Relaxed structures: BaSrCa2Cu

In BaSrCa2Cu, one Ba atom in 6 was replaced by K, La or Lu. All runs used one cell of 30 atoms, in which the atoms and the lattice relaxed.

BaSrCa2Cu (P2/m), relaxed in PBEsol:
{"group": "P2/m", "cell": {"a": 5.802, "b": 5.788, "c": 5.961, "beta": 90.04}, "sites": [["Ba", "1a", 0, 0, 0], ["Ca", "1f", 0, 0.5, 0.5], ["Ca", "1g", 0.5, 0, 0.5], ["Cu", "1h", 0.5, 0.5, 0.5], ["Sr", "1e", 0.5, 0.5, 0]]}

K substituting for Ba in BaSrCa2Cu (P2/m), 1 in 6, relaxed in PBEsol:
{"group": "C2/m", "cell": {"a": 16.662, "b": 11.574, "c": 13.279, "beta": 109.98}, "sites": [["Ba", "2b", 0, 0.5, 0], ["Ba", "4i", 0.1648, 0.5, 0.6635], ["Ba", "4i", 0.1694, 0, 0.6655], ["Ca", "4f", 0.25, 0.25, 0.5], ["Ca", "4i", 0.0821, 0.5, 0.3317], ["Ca", "4i", 0.0824, 0, 0.3343], ["Ca", "4i", 0.248, 0.5, 0.0004], ["Ca", "8j", 0.0844, 0.2498, 0.8318], ["Cu", "4e", 0.25, 0.25, 0], ["Cu", "8j", 0.0831, 0.2499, 0.3331], ["K", "2a", 0, 0, 0], ["Sr", "4h", 0, 0.2486, 0.5], ["Sr", "8j", 0.1659, 0.2478, 0.1661]]}

K substituting for Ba in BaSrCa2Cu (P2/m), 1 in 6, relaxed in HSEsol:
{"group": "C2/m", "cell": {"a": 16.925, "b": 11.774, "c": 13.452, "beta": 109.74}, "sites": [["Ba", "2b", 0, 0.5, 0], ["Ba", "4i", 0.1646, 0.5, 0.6635], ["Ba", "4i", 0.1691, 0, 0.6649], ["Ca", "4f", 0.25, 0.25, 0.5], ["Ca", "4i", 0.0823, 0, 0.3342], ["Ca", "4i", 0.0823, 0.5, 0.3316], ["Ca", "4i", 0.248, 0.5, 0.0009], ["Ca", "8j", 0.0844, 0.2494, 0.8319], ["Cu", "4e", 0.25, 0.25, 0], ["Cu", "8j", 0.0829, 0.2498, 0.3331], ["K", "2a", 0, 0, 0], ["Sr", "4h", 0, 0.2488, 0.5], ["Sr", "8j", 0.166, 0.2479, 0.1662]]}

K substituting for Ba in BaSrCa2Cu (P2/m), 1 in 6, relaxed in HSE06:
{"group": "C2/m", "cell": {"a": 17.169, "b": 11.933, "c": 13.651, "beta": 109.85}, "sites": [["Ba", "2b", 0, 0.5, 0], ["Ba", "4i", 0.1646, 0.5, 0.6632], ["Ba", "4i", 0.1694, 0, 0.6654], ["Ca", "4f", 0.25, 0.25, 0.5], ["Ca", "4i", 0.0822, 0.5, 0.3314], ["Ca", "4i", 0.0822, 0, 0.3343], ["Ca", "4i", 0.2479, 0.5, 0.0007], ["Ca", "8j", 0.0845, 0.2496, 0.8318], ["Cu", "4e", 0.25, 0.25, 0], ["Cu", "8j", 0.0829, 0.2498, 0.3331], ["K", "2a", 0, 0, 0], ["Sr", "4h", 0, 0.2484, 0.5], ["Sr", "8j", 0.1658, 0.2476, 0.1661]]}

La substituting for Ba in BaSrCa2Cu (P2/m), 1 in 6, relaxed in PBEsol:
{"group": "C2/m", "cell": {"a": 16.554, "b": 11.516, "c": 13.19, "beta": 109.8}, "sites": [["Ba", "2b", 0, 0.5, 0], ["Ba", "4i", 0.1666, 0.5, 0.6721], ["Ba", "4i", 0.1687, 0, 0.6681], ["Ca", "4f", 0.25, 0.25, 0.5], ["Ca", "4i", 0.0813, 0, 0.3252], ["Ca", "4i", 0.0836, 0.5, 0.3346], ["Ca", "4i", 0.2435, 0, 0.9987], ["Ca", "8j", 0.0813, 0.242, 0.8377], ["Cu", "4e", 0.25, 0.25, 0], ["Cu", "8j", 0.0834, 0.2506, 0.3335], ["La", "2a", 0, 0, 0], ["Sr", "4h", 0, 0.2494, 0.5], ["Sr", "8j", 0.1627, 0.2442, 0.1624]]}

La substituting for Ba in BaSrCa2Cu (P2/m), 1 in 6, relaxed in HSEsol:
{"group": "C2/m", "cell": {"a": 16.799, "b": 11.713, "c": 13.34, "beta": 109.43}, "sites": [["Ba", "2b", 0, 0.5, 0], ["Ba", "4i", 0.1672, 0.5, 0.673], ["Ba", "4i", 0.168, 0, 0.6679], ["Ca", "4f", 0.25, 0.25, 0.5], ["Ca", "4i", 0.0812, 0, 0.3247], ["Ca", "4i", 0.0837, 0.5, 0.3349], ["Ca", "4i", 0.243, 0, 0.9984], ["Ca", "8j", 0.0811, 0.2418, 0.8378], ["Cu", "4e", 0.25, 0.25, 0], ["Cu", "8j", 0.0837, 0.2507, 0.3336], ["La", "2a", 0, 0, 0], ["Sr", "4h", 0, 0.2501, 0.5], ["Sr", "8j", 0.1625, 0.2444, 0.1622]]}

La substituting for Ba in BaSrCa2Cu (P2/m), 1 in 6, relaxed in HSE06:
{"group": "C2/m", "cell": {"a": 17.043, "b": 11.869, "c": 13.543, "beta": 109.53}, "sites": [["Ba", "2b", 0, 0.5, 0], ["Ba", "4i", 0.1671, 0.5, 0.673], ["Ba", "4i", 0.1682, 0, 0.668], ["Ca", "4f", 0.25, 0.25, 0.5], ["Ca", "4i", 0.0811, 0, 0.3243], ["Ca", "4i", 0.0837, 0.5, 0.3351], ["Ca", "4i", 0.2426, 0, 0.9983], ["Ca", "8j", 0.081, 0.2413, 0.838], ["Cu", "4e", 0.25, 0.25, 0], ["Cu", "8j", 0.0836, 0.2507, 0.3336], ["La", "2a", 0, 0, 0], ["Sr", "4h", 0, 0.2501, 0.5], ["Sr", "8j", 0.1623, 0.2441, 0.162]]}

Lu substituting for Ba in BaSrCa2Cu (P2/m), 1 in 6, relaxed in PBEsol:
{"group": "C2/m", "cell": {"a": 16.496, "b": 11.474, "c": 13.154, "beta": 109.72}, "sites": [["Ba", "2b", 0, 0.5, 0], ["Ba", "4i", 0.1652, 0.5, 0.6734], ["Ba", "4i", 0.1709, 0, 0.669], ["Ca", "4f", 0.25, 0.25, 0.5], ["Ca", "4i", 0.0804, 0, 0.3222], ["Ca", "4i", 0.0836, 0.5, 0.335], ["Ca", "4i", 0.2409, 0, 0.9981], ["Ca", "8j", 0.0803, 0.2376, 0.8394], ["Cu", "4e", 0.25, 0.25, 0], ["Cu", "8j", 0.0835, 0.2508, 0.3335], ["Lu", "2a", 0, 0, 0], ["Sr", "4h", 0, 0.2478, 0.5], ["Sr", "8j", 0.1604, 0.2405, 0.1601]]}

Lu substituting for Ba in BaSrCa2Cu (P2/m), 1 in 6, relaxed in HSEsol:
{"group": "C2/m", "cell": {"a": 16.74, "b": 11.663, "c": 13.312, "beta": 109.28}, "sites": [["Ba", "2b", 0, 0.5, 0], ["Ba", "4i", 0.166, 0.5, 0.6739], ["Ba", "4i", 0.1699, 0, 0.6684], ["Ca", "4f", 0.25, 0.25, 0.5], ["Ca", "4i", 0.0802, 0, 0.3217], ["Ca", "4i", 0.0838, 0.5, 0.3353], ["Ca", "4i", 0.2407, 0, 0.9976], ["Ca", "8j", 0.0801, 0.2377, 0.8393], ["Cu", "4e", 0.25, 0.25, 0], ["Cu", "8j", 0.0836, 0.2511, 0.3338], ["Lu", "2a", 0, 0, 0], ["Sr", "4h", 0, 0.2485, 0.5], ["Sr", "8j", 0.1603, 0.2408, 0.1601]]}

Lu substituting for Ba in BaSrCa2Cu (P2/m), 1 in 6, relaxed in HSE06:
{"group": "C2/m", "cell": {"a": 16.983, "b": 11.822, "c": 13.511, "beta": 109.4}, "sites": [["Ba", "2b", 0, 0.5, 0], ["Ba", "4i", 0.1658, 0.5, 0.6729], ["Ba", "4i", 0.1705, 0, 0.6686], ["Ca", "4f", 0.25, 0.25, 0.5], ["Ca", "4i", 0.0799, 0, 0.3213], ["Ca", "4i", 0.0834, 0.5, 0.3351], ["Ca", "4i", 0.2405, 0, 0.9977], ["Ca", "8j", 0.0801, 0.2373, 0.8393], ["Cu", "4e", 0.25, 0.25, 0], ["Cu", "8j", 0.0837, 0.2511, 0.3339], ["Lu", "2a", 0, 0, 0], ["Sr", "4h", 0, 0.2479, 0.5], ["Sr", "8j", 0.1599, 0.2402, 0.1598]]}
